Relaxed structures: BiF3

In BiF3, every Bi atom was replaced by As or Sb. Each began in the structure of BiF3, and the atoms and the lattice relaxed within its symmetry.

BiF3 (Cmcm), relaxed in HSE06+D3 (VASP):
{"group": "Cmcm", "cell": {"a": 3.804, "b": 7.934, "c": 7.255}, "sites": [["Bi", "4c", 0, 0.2447, 0.75], ["F", "4c", 0, 0.0328, 0.25], ["F", "8f", 0, 0.3349, 0.0724]]}

BiF3 (Cmcm), relaxed in rVV10 (our DFT code):
{"group": "Cmcm", "cell": {"a": 3.847, "b": 7.923, "c": 7.302}, "sites": [["Bi", "4c", 0, 0.2524, 0.75], ["F", "4c", 0, 0.0373, 0.25], ["F", "8f", 0, 0.3401, 0.0712]]}

BiF3 (Cmcm), relaxed in r2SCAN+D3(BJ) (our DFT code):
{"group": "Cmcm", "cell": {"a": 3.808, "b": 7.814, "c": 7.22}, "sites": [["Bi", "4c", 0, 0.2518, 0.75], ["F", "4c", 0, 0.0329, 0.25], ["F", "8f", 0, 0.3372, 0.073]]}

AsF3 (Cmcm), unstable to distortion according to a learned potential, relaxed in HSE06+D3 (VASP):
{"group": "Cmcm", "cell": {"a": 3.202, "b": 8.946, "c": 8.041}, "sites": [["As", "4c", 0, 0.1647, 0.75], ["F", "4c", 0, 0.0281, 0.25], ["F", "8f", 0, 0.3557, 0.0925]]}

AsF3 (Cmcm), unstable to distortion according to a learned potential, relaxed in rVV10 (our DFT code) (doubtful: it relaxed to a cell whose proportions differ from the given one's by over 8%):
{"group": "Cmcm", "cell": {"a": 3.294, "b": 8.709, "c": 7.633}, "sites": [["As", "4c", 0, 0.1665, 0.75], ["F", "4c", 0, 0.0369, 0.25], ["F", "8f", 0, 0.3537, 0.08]]}

AsF3 (Cmcm), unstable to distortion according to a learned potential, relaxed in r2SCAN+D3(BJ) (our DFT code):
{"group": "Cmcm", "cell": {"a": 3.212, "b": 8.797, "c": 7.673}, "sites": [["As", "4c", 0, 0.1683, 0.75], ["F", "4c", 0, 0.0272, 0.25], ["F", "8f", 0, 0.3546, 0.0841]]}

SbF3 (Cmcm), unstable to distortion according to a learned potential, relaxed in HSE06+D3 (VASP):
{"group": "Cmcm", "cell": {"a": 3.567, "b": 8.582, "c": 7.681}, "sites": [["F", "4c", 0, 0.0212, 0.25], ["F", "8f", 0, 0.3374, 0.0842], ["Sb", "4c", 0, 0.2047, 0.75]]}

SbF3 (Cmcm), unstable to distortion according to a learned potential, relaxed in rVV10 (our DFT code) (doubtful: it relaxed to a cell whose proportions differ from the given one's by over 8%):
{"group": "Cmcm", "cell": {"a": 3.721, "b": 8.26, "c": 7.403}, "sites": [["F", "4c", 0, 0.0274, 0.25], ["F", "8f", 0, 0.3367, 0.0759], ["Sb", "4c", 0, 0.2166, 0.75]]}

SbF3 (Cmcm), unstable to distortion according to a learned potential, relaxed in r2SCAN+D3(BJ) (our DFT code):
{"group": "Cmcm", "cell": {"a": 3.599, "b": 8.426, "c": 7.56}, "sites": [["F", "4c", 0, 0.0191, 0.25], ["F", "8f", 0, 0.336, 0.0821], ["Sb", "4c", 0, 0.211, 0.75]]}

SbF3 (Cmcm), unstable to distortion according to a learned potential, relaxed in PBEsol+D3(BJ) (GPAW):
{"group": "Cmcm", "cell": {"a": 3.629, "b": 8.136, "c": 7.312}, "sites": [["F", "4c", 0, 0.0234, 0.25], ["F", "8f", 0, 0.3355, 0.0774], ["Sb", "4c", 0, 0.219, 0.75]]}
